Relaxed structures: ScInN2

The outermost plane of Sc on both faces of a (010) film of ScInN2 was replaced by Al, Ga or Y. The film has 16 atoms in its cell. They relaxed, at the in-plane lattice that an earlier step gave it.

A (010) film of ScInN2, about 9 Å thick, relaxed in PBEsol (VASP):
16
Lattice="6.4042 0 0 0 3.2433 0 0 0 19.8596" pbc="T T F"
In 2.375 0 6.497
N 4.008 1.622 6.467
Sc 5.615 0 6.597
N 0.709 1.622 6.554
N 2.374 0 8.815
N 5.72 0 8.754
Sc 0.844 1.622 8.803
In 4.025 1.622 8.759
N 4.03 1.622 11.044
In 2.379 0 11.101
Sc 5.56 0 11.057
N 0.684 1.622 11.106
N 5.695 0 13.305
Sc 0.789 1.622 13.263
N 2.396 0 13.392
In 4.029 1.622 13.362

A (010) film of ScInN2, about 9 Å thick, with Al for the outermost Sc, relaxed in PBEsol (VASP):
16
Lattice="6.4042 0 0 0 3.2433 0 0 0 19.9175" pbc="T T F"
In 2.427 0 6.535
N 0.642 1.622 6.627
N 4.178 1.622 6.576
Al 5.687 0 6.782
N 2.371 0 8.824
N 5.711 0 8.776
Sc 0.834 1.622 8.832
In 4.034 1.622 8.804
In 2.37 0 11.113
Sc 5.57 0 11.085
N 0.693 1.622 11.142
N 4.034 1.622 11.093
Al 0.717 1.622 13.135
N 2.226 0 13.342
N 5.762 0 13.291
In 3.977 1.622 13.382

A (010) film of ScInN2, about 9 Å thick, with Ga for the outermost Sc, relaxed in PBEsol (VASP):
16
Lattice="6.4042 0 0 0 3.2433 0 0 0 19.9175" pbc="T T F"
In 2.439 0 6.512
N 0.711 1.622 6.599
N 4.142 1.622 6.562
Ga 5.698 0 6.724
N 2.369 0 8.815
N 5.705 0 8.803
Sc 0.832 1.622 8.822
In 4.033 1.622 8.799
In 2.371 0 11.118
Sc 5.573 0 11.096
N 0.699 1.622 11.115
N 4.035 1.622 11.103
Ga 0.706 1.622 13.193
N 5.694 0 13.318
N 2.262 0 13.356
In 3.965 1.622 13.406

A (010) film of ScInN2, about 9 Å thick, with Y for the outermost Sc, relaxed in PBEsol (VASP):
16
Lattice="6.4042 0 0 0 3.2433 0 0 0 19.9175" pbc="T T F"
N 3.923 1.622 6.431
In 2.359 0 6.508
Y 5.586 0 6.466
N 0.787 1.622 6.53
N 2.378 0 8.84
N 5.714 0 8.796
Sc 0.847 1.622 8.834
In 4.022 1.622 8.787
In 2.382 0 11.13
Sc 5.557 0 11.083
N 0.69 1.622 11.121
N 4.026 1.622 11.078
N 5.617 0 13.387
In 4.046 1.622 13.41
N 2.481 0 13.486
Y 0.818 1.622 13.452
